Monoclinic CdSn5TeS5 from first principles

This crystal was modelled from CdSn5Te6 (C2/m) by replacing 83.3% of the Te by S in an ordered pattern.

Structure relaxed by r2SCAN in the program VASP. Also run on that structure: G0W0@r2SCAN (VASP). Relaxed separately: PBEsol (VASP).

Computing times, on virtual CPUs of a shared AMD EPYC server
Method | k-points | One run
r2SCAN (VASP) | 4×4×4 | not given
r2SCAN (GPAW) | 4×4×4 | 4.9 min on 8 CPUs
PBEsol (VASP) | 4×4×4 | not given
B3LYP (VASP) | 2×2×2 | not given
HSE06 (VASP) | 2×2×2 | not given
G0W0@r2SCAN (VASP) | 2×2×2 | not given
evGW@r2SCAN (VASP) | 2×2×2 | not given
One run is the wall time to compute the 12-atom cell from scratch, at fixed geometry with those k-points, plus any analysis of its bands, orbitals and charges, which differs between methods.

The G0W0@r2SCAN k-mesh misses a band edge, which was reached by a step of 0.09 eV along the r2SCAN bands. Spin-orbit coupling is left out of the properties listed below, though the crystal holds Te. The formation energy's elemental references include the S8 molecule.

Method | Band gap (eV) | Formation energy (eV/atom) | Volume per atom (Å³) | Harmonic-mean electron mass (m_e)
r2SCAN | 0.83 | −0.414 | 26.53 | 0.233
G0W0@r2SCAN | 1.03 | n/a | n/a | n/a
PBEsol | 0.20 | −0.411 | 24.58 | n/a

In r2SCAN the gap is indirect; the valence edge is mainly S p and Sn s. evGW@r2SCAN tends to overestimate gaps. The self-consistent evGW@r2SCAN in the program VASP gives a band gap of 1.03 eV. The hybrid B3LYP in the program VASP disagrees on the band gap, giving 1.60 eV.

At 0 K, the machine-learned potential SevenNet-l3i5 finds no imaginary vibration at the zone centre.

data_CdSn5TeS5
_symmetry_space_group_name_H-M 'Cm'
_symmetry_Int_Tables_number 8
_cell_length_a 7.095
_cell_length_b 12.488
_cell_length_c 7.587
_cell_angle_alpha 90
_cell_angle_beta 108.73
_cell_angle_gamma 90
loop_
_atom_site_label
_atom_site_fract_x
_atom_site_fract_y
_atom_site_fract_z
Cd1 0.9709 0 0.994
Sn1 0.4835 0 0.4584
Sn2 0.013 0.3181 0.9858
Sn3 0.497 0.3402 0.4652
S1 0.7796 0 0.2686
Te1 0.246 0 0.764
S2 0.2675 0.3324 0.7987
S3 0.2325 0.1454 0.2577